Hexagonal Ho2CoGa3 from first principles

The starting structure is that of Eu2IrGa3 (P63/mmc), with Eu replaced by Ho, and Ir replaced by Co.

VASP relaxed the atoms and the lattice in PBE, with PBE PAW potentials (Co, Ga_d, Ho_3), a 520 eV cutoff, Gaussian smearing of 0.1 eV and 6×6×3 k-points along the computed cell's own vectors. The spins are collinear and spin–orbit coupling is left out, so no moment has an orbital part. An atom's moment is the part within a sphere round it, so the atoms' moments needn't add up to the cell's. In a test, a search of spin orders like the one below ended with antiparallel spins for three in four known antiferromagnets, and with parallel ones for seven in eight ferromagnets.

Computing times, on virtual CPUs of a shared server
Method | k-points | Work | Runs | Total CPU time
PBE (VASP) | 6×6×3 | 1 cell of 12 atoms, relaxed | 6 | 8.6 h
A total includes any relaxation, mostly from another method's geometry, and further runs for band edges, spin states, other properties or references, whose cells and meshes can differ.

The 4f electrons of Ho are frozen in the core, as in Ho³⁺, so no computed moment includes theirs. By Hund's rules the free ion has 10 μB, from spin and orbit together, and a crystal's field can lower that. The PBE formation energy is against the pure elements, each relaxed by the same method, and has no fitted corrections. In a test on known compounds, such values lay typically 0.05 eV per atom from measured enthalpies, and over 0.18 in one case of ten. It doesn't show whether the crystal is stable against other compounds.

Net spin moment of the 12-atom cell, without the 4f electrons of Ho: PBE gives 0.70 μB
Formation energy: PBE gives −0.528 eV/atom
Volume: PBE gives 18.14 Å³ per atom

In PBE the state given has parallel spins, and no gap or one of under 0.1 eV. Its spins started with sizes of 2.5 μB on Co. The crystal was first relaxed from a start with parallel spins, and two other patterns of signs were then tried at that geometry. The first state is the one given. The nearest other had no atom with a moment of 0.1 μB or more, with a net moment of 0.00 μB for this cell, and lay 3 meV per atom of Co above it. So small a difference leaves the true order open. The relaxation kept the symmetry of the atoms and their starting spins. Any distortions of under 0.02 Å were then averaged out.

The crystal is hexagonal, P63/mmc (No. 194), with a = 5.471 Å, c = 8.397 Å. These and the sites are of the conventional cell, and the computed one has 12 atoms.

Element | Site | Position | Spin moment in PBE, without the 4f electrons of Ho (μB)
Co | 2a | 0, 0, 0 | 0.36
Ga | 6h | 0.3243, 0.1622, 1/4 | 0.00
Ho | 4f | 1/3, 2/3, 0.0530 | 0.00